Computed properties of Ti4WZn3 (P4/mmm)

The starting structure is a calculated one from the Alexandria database (agm005980236).

Method
We optimised the atoms and lattice with plane-wave r2SCAN in our DFT code, keeping the symmetry. For comparison we relaxed it with PBEsol (our DFT code).

Computing times, on virtual CPUs of a shared AMD EPYC server
Method | k-points | One run
r2SCAN (our DFT code) | 12×12×3 | 51 s on 1 CPU
PBEsol (our DFT code) | 12×12×3 | 42 s on 1 CPU
rMS-RPBEl (VASP) | 12×12×3 | not given
TPSS (VASP) | 12×12×3 | not given
HSE06 (our DFT code) | 10×10×3 | 33 s on 6 CPUs
One run is the wall time to compute the 8-atom cell from scratch, at fixed geometry with those k-points, plus any analysis of its bands, orbitals and charges, which differs between methods.

The resistivity is only the part that phonons cause in a perfect, ordered crystal, by the Boltzmann equation with harmonic phonons and no thermal expansion. In tests, half of 74 compounds measured 1.1 to 2 times r2SCAN's value, or 1.2 to 2.1 times PBEsol's, in part from their defects. A quarter measured more, carbides often several times as much, and a few about a third less than was computed. Spin-orbit coupling is left out, and can matter with W: in tests with Ta, W, Re, Ir and Pt, leaving it out put the resistivity 4 to 36% low. The mean over directions is the inverse of the mean conductivity, and is near a polycrystal's value.

Structure
The crystal is tetragonal (P4/mmm). Its primitive cell in extended XYZ format, in Å:
8
Lattice="3.1808 0 0 0 3.1808 0 0 0 12.287" pbc="T T T"
Ti 0 0 1.486
Ti 0 0 10.801
Ti 0 0 4.614
Ti 0 0 7.673
Zn 1.59 1.59 6.144
Zn 1.59 1.59 3.073
Zn 1.59 1.59 9.214
W 1.59 1.59 0

Properties
Property | r2SCAN | PBEsol
Formation energy (eV/atom) | −0.191 | −0.183
Volume per atom (Å³) | 15.54 | 15.18
Resistivity from phonons at 300 K (mean over directions), in μΩ cm | 38.1 | 37.4
Bulk modulus (GPa) | n/a | 138

It has no band gap in r2SCAN, and the states at the Fermi level are mainly Ti d. It has none in HSE06 either.

Stability
At 0 K, r2SCAN finds no imaginary vibration in a supercell of 256 atoms.